Relaxed structures: RhTe6Br3

In RhTe6Br3, one Br atom in 12 was replaced by S, Se or I. All runs used one cell of 40 atoms, in which the atoms and the lattice relaxed.

RhTe6Br3 (R-3c), relaxed in r2SCAN+D3(BJ):
{"group": "R-3c", "cell": {"a": 14.784, "c": 9.817}, "sites": [["Br", "18e", 0, 0.2692, 0.75], ["Rh", "6a", 0, 0, 0.25], ["Te", "36f", 0.0744, 0.1716, 0.0941]]}

RhTe6Br3 (R-3c), relaxed in rVV10:
{"group": "R-3c", "cell": {"a": 14.836, "c": 10.024}, "sites": [["Br", "18e", 0, 0.2744, 0.75], ["Rh", "6a", 0, 0, 0.25], ["Te", "36f", 0.0757, 0.174, 0.0943]]}

S substituting for Br in RhTe6Br3 (R-3c), 1 in 12, spin-polarized, relaxed in r2SCAN+D3(BJ):
{"group": "C2", "cell": {"a": 15.687, "b": 14.736, "c": 10.661, "beta": 94.12}, "sites": [["Br", "2a", 0, 0.8916, 0], ["Br", "4c", 0.1138, 0.7565, 0.4735], ["Br", "4c", 0.1185, 0.2532, 0.9651], ["Br", "4c", 0.1308, 0.4904, 0.2789], ["Br", "4c", 0.136, 0.9891, 0.77], ["Br", "4c", 0.246, 0.8579, 0.2503], ["Rh", "2a", 0, 0.6243, 0], ["Rh", "2b", 0, 0.1288, 0.5], ["Rh", "4c", 0.2483, 0.1263, 0.25], ["S", "2b", 0, 0.376, 0.5], ["Te", "4c", 0.0303, 0.2602, 0.3383], ["Te", "4c", 0.0314, 0.7476, 0.8236], ["Te", "4c", 0.0401, 0.9937, 0.3456], ["Te", "4c", 0.0433, 0.4899, 0.8477], ["Te", "4c", 0.0881, 0.1115, 0.1498], ["Te", "4c", 0.0887, 0.6126, 0.6531], ["Te", "4c", 0.1619, 0.6361, 0.0975], ["Te", "4c", 0.1622, 0.1388, 0.598], ["Te", "4c", 0.2099, 0.7588, 0.9059], ["Te", "4c", 0.2102, 0.2607, 0.4045], ["Te", "4c", 0.2175, 0.0039, 0.4262], ["Te", "4c", 0.2218, 0.5025, 0.9272]]}

S substituting for Br in RhTe6Br3 (R-3c), 1 in 12, spin-polarized, relaxed in rVV10:
{"group": "C2", "cell": {"a": 16.169, "b": 14.907, "c": 10.537, "beta": 95.5}, "sites": [["Br", "2a", 0, 0.893, 0], ["Br", "4c", 0.1121, 0.7589, 0.4632], ["Br", "4c", 0.116, 0.2555, 0.9536], ["Br", "4c", 0.1321, 0.4915, 0.2945], ["Br", "4c", 0.1392, 0.9845, 0.7767], ["Br", "4c", 0.2454, 0.8553, 0.2488], ["Rh", "2a", 0, 0.6243, 0], ["Rh", "2b", 0, 0.1293, 0.5], ["Rh", "4c", 0.2488, 0.1256, 0.2491], ["S", "2b", 0, 0.3798, 0.5], ["Te", "4c", 0.0305, 0.2623, 0.3349], ["Te", "4c", 0.0326, 0.7481, 0.8197], ["Te", "4c", 0.0396, 0.994, 0.3421], ["Te", "4c", 0.0431, 0.4889, 0.8447], ["Te", "4c", 0.0893, 0.1123, 0.141], ["Te", "4c", 0.0897, 0.6124, 0.6452], ["Te", "4c", 0.1605, 0.6356, 0.1057], ["Te", "4c", 0.1612, 0.1385, 0.6039], ["Te", "4c", 0.2094, 0.759, 0.9089], ["Te", "4c", 0.2097, 0.261, 0.4054], ["Te", "4c", 0.2157, 0.0026, 0.4286], ["Te", "4c", 0.2198, 0.5009, 0.9312]]}

Se substituting for Br in RhTe6Br3 (R-3c), 1 in 12, spin-polarized, relaxed in r2SCAN+D3(BJ):
{"group": "C2", "cell": {"a": 15.706, "b": 14.768, "c": 10.659, "beta": 94.16}, "sites": [["Br", "2a", 0, 0.8915, 0], ["Br", "4c", 0.1141, 0.7554, 0.4727], ["Br", "4c", 0.1185, 0.2529, 0.9654], ["Br", "4c", 0.1316, 0.4908, 0.278], ["Br", "4c", 0.1354, 0.9905, 0.7715], ["Br", "4c", 0.2459, 0.8581, 0.25], ["Rh", "2a", 0, 0.6246, 0], ["Rh", "2b", 0, 0.1288, 0.5], ["Rh", "4c", 0.2487, 0.1256, 0.2497], ["Se", "2b", 0, 0.3845, 0.5], ["Te", "4c", 0.0314, 0.2581, 0.3351], ["Te", "4c", 0.0314, 0.7476, 0.8237], ["Te", "4c", 0.0401, 0.994, 0.3457], ["Te", "4c", 0.0431, 0.4903, 0.8481], ["Te", "4c", 0.0885, 0.6127, 0.6533], ["Te", "4c", 0.0889, 0.1105, 0.1489], ["Te", "4c", 0.1618, 0.6361, 0.0976], ["Te", "4c", 0.1622, 0.1387, 0.5978], ["Te", "4c", 0.2099, 0.7584, 0.9056], ["Te", "4c", 0.2105, 0.2598, 0.404], ["Te", "4c", 0.2175, 0.0037, 0.4263], ["Te", "4c", 0.2213, 0.5023, 0.9275]]}

Se substituting for Br in RhTe6Br3 (R-3c), 1 in 12, spin-polarized, relaxed in rVV10:
{"group": "C2", "cell": {"a": 16.14, "b": 14.909, "c": 10.59, "beta": 95.55}, "sites": [["Br", "2a", 0, 0.8937, 0], ["Br", "4c", 0.1121, 0.7587, 0.4649], ["Br", "4c", 0.1161, 0.2553, 0.9554], ["Br", "4c", 0.1336, 0.4911, 0.2904], ["Br", "4c", 0.1386, 0.9856, 0.777], ["Br", "4c", 0.2449, 0.8547, 0.2483], ["Rh", "2a", 0, 0.6248, 0], ["Rh", "2b", 0, 0.129, 0.5], ["Rh", "4c", 0.2492, 0.125, 0.2492], ["Se", "2b", 0, 0.3893, 0.5], ["Te", "4c", 0.0311, 0.26, 0.3321], ["Te", "4c", 0.0321, 0.7486, 0.8205], ["Te", "4c", 0.0396, 0.9936, 0.3427], ["Te", "4c", 0.0428, 0.4891, 0.8458], ["Te", "4c", 0.0888, 0.6125, 0.6469], ["Te", "4c", 0.0893, 0.1111, 0.1417], ["Te", "4c", 0.1612, 0.6358, 0.1041], ["Te", "4c", 0.1617, 0.1382, 0.6026], ["Te", "4c", 0.2098, 0.7591, 0.9078], ["Te", "4c", 0.2101, 0.2603, 0.4048], ["Te", "4c", 0.2164, 0.0021, 0.4283], ["Te", "4c", 0.2201, 0.5007, 0.9307]]}

I substituting for Br in RhTe6Br3 (R-3c), 1 in 12, relaxed in r2SCAN+D3(BJ):
{"group": "C2", "cell": {"a": 15.601, "b": 14.866, "c": 10.82, "beta": 94.44}, "sites": [["Br", "2a", 0, 0.8953, 0], ["Br", "4c", 0.1151, 0.2571, 0.9809], ["Br", "4c", 0.1157, 0.7601, 0.4829], ["Br", "4c", 0.1343, 0.9904, 0.7676], ["Br", "4c", 0.1367, 0.4907, 0.2643], ["Br", "4c", 0.2494, 0.3565, 0.7509], ["I", "2b", 0, 0.4014, 0.5], ["Rh", "2a", 0, 0.6268, 0], ["Rh", "2b", 0, 0.1234, 0.5], ["Rh", "4c", 0.2498, 0.6246, 0.7507], ["Te", "4c", 0.0284, 0.2448, 0.3232], ["Te", "4c", 0.0294, 0.7495, 0.8265], ["Te", "4c", 0.0403, 0.4929, 0.849], ["Te", "4c", 0.041, 0.99, 0.348], ["Te", "4c", 0.0856, 0.6159, 0.6588], ["Te", "4c", 0.0866, 0.1104, 0.1561], ["Te", "4c", 0.1643, 0.1351, 0.5916], ["Te", "4c", 0.1644, 0.6373, 0.0923], ["Te", "4c", 0.2086, 0.2575, 0.4008], ["Te", "4c", 0.2105, 0.7592, 0.9021], ["Te", "4c", 0.2204, 0.5029, 0.9254], ["Te", "4c", 0.2218, 0.0017, 0.4236]]}

I substituting for Br in RhTe6Br3 (R-3c), 1 in 12, relaxed in rVV10:
{"group": "C2", "cell": {"a": 15.832, "b": 14.905, "c": 10.953, "beta": 95.36}, "sites": [["Br", "2a", 0, 0.9011, 0], ["Br", "4c", 0.1123, 0.2602, 0.9766], ["Br", "4c", 0.1132, 0.7629, 0.4784], ["Br", "4c", 0.1369, 0.9878, 0.7723], ["Br", "4c", 0.1394, 0.4873, 0.2678], ["Br", "4c", 0.2493, 0.3509, 0.7508], ["I", "2b", 0, 0.4061, 0.5], ["Rh", "2a", 0, 0.6271, 0], ["Rh", "2b", 0, 0.123, 0.5], ["Rh", "4c", 0.2499, 0.6247, 0.7508], ["Te", "4c", 0.0274, 0.2463, 0.3221], ["Te", "4c", 0.0285, 0.7518, 0.8259], ["Te", "4c", 0.0395, 0.4911, 0.8481], ["Te", "4c", 0.0403, 0.9879, 0.3468], ["Te", "4c", 0.0842, 0.6165, 0.6571], ["Te", "4c", 0.0853, 0.1104, 0.1538], ["Te", "4c", 0.1657, 0.1348, 0.5936], ["Te", "4c", 0.1658, 0.6374, 0.0943], ["Te", "4c", 0.2091, 0.2595, 0.4018], ["Te", "4c", 0.2113, 0.7613, 0.9032], ["Te", "4c", 0.2213, 0.501, 0.9263], ["Te", "4c", 0.2227, 0.9997, 0.4243]]}
